Computed properties of Hf2Rh6C (Fm-3m)

The starting structure is a calculated one, made by putting other elements into a structure from the Materials Project or the Crystallography Open Database and relaxing it with the learned potential PET-OMat.

The geometry is from r2SCAN (our DFT code, 500 eV cutoff) under symmetry constraints. Single-point runs followed with the hybrid HSE06 (our DFT code). Values from PBEsol (our DFT code) follow a separate relaxation.

Computing times, on virtual CPUs of a shared AMD EPYC server
Method | k-points | One run
r2SCAN (our DFT code) | 7×7×7 | 39 s on 1 CPU
r2SCAN (VASP) | 7×7×7 | not given
PBEsol (our DFT code) | 7×7×7 | 24 s on 1 CPU
r2SCAN+rVV10+SOC (our DFT code) | 7×7×7 | 58 s on 2 CPUs
HSE06 (our DFT code) | 7×7×7 | 69 s on 8 CPUs
HSE12 (our DFT code) | 7×7×7 | 57 s on 8 CPUs
One run is the wall time to compute the 9-atom cell from scratch, at fixed geometry with those k-points, plus any analysis of its bands, orbitals and charges, which differs between methods.

The formation energy's elemental references include diamond-cubic C. HSE06 tends to make a metal's bands too wide and its moments too large, so a GGA is often nearer to measurement. The density of states is a broadened average over interpolated bands, and can be 20% or more from the value at the Fermi level itself.

Property | Method and value
Formation energy (eV/atom) | r2SCAN gives −0.771, PBEsol gives −0.745
Volume per atom (Å³) | r2SCAN gives 14.07, PBEsol gives 13.85
Bulk modulus (GPa) | PBEsol gives 257
Density of states at E_F (states/eV per atom) | r2SCAN gives 0.65, HSE06 gives 0.53, PBEsol gives 0.65
Shear modulus (GPa) | PBEsol gives 117
Debye temperature from elasticity (K) | PBEsol gives 414

It has no band gap in r2SCAN, and the states at the Fermi level are mainly Rh d. It has none in HSE06 or HSE12 either.

At 0 K, PBEsol finds no imaginary vibration at the zone centre.

The crystal is cubic (Fm-3m). Its primitive cell in fractional coordinates:
a, b, c = 5.637, 5.637, 5.637 Å; α, β, γ = 60°, 60°, 60°
C 0 0 0
Rh 0.7463 0.2537 0.2537
Rh 0.2537 0.7463 0.7463
Rh 0.2537 0.7463 0.2537
Rh 0.7463 0.2537 0.7463
Rh 0.2537 0.2537 0.7463
Rh 0.7463 0.7463 0.2537
Hf 0.25 0.25 0.25
Hf 0.75 0.75 0.75